Relaxed structures: LiAg2Cd

Films of LiAg2Cd with (110) faces were cut to different thicknesses. Each has the bulk's composition, and bare surfaces. The in-plane lattice was held at the bulk's, and all atoms relaxed.

The (110) surface of LiAg2Cd (Fm-3m), 9.1 Å film, relaxed in PBEsol (GPAW):
16
Lattice="4.568 0 0 0 6.4602 0 0 0 19.8622" pbc="T T F"
Cd 2.284 3.23 6.158
Li 2.284 0 6.359
Ag 0 1.759 6.75
Ag 0 4.701 6.75
Ag 2.284 1.679 8.593
Ag 2.284 4.781 8.593
Cd 0 0 8.898
Li 0 3.23 9.08
Li 2.284 0 10.782
Cd 2.284 3.23 10.965
Ag 0 1.551 11.269
Ag 0 4.909 11.269
Ag 2.284 1.471 13.113
Ag 2.284 4.989 13.113
Li 0 3.23 13.503
Cd 0 0 13.704
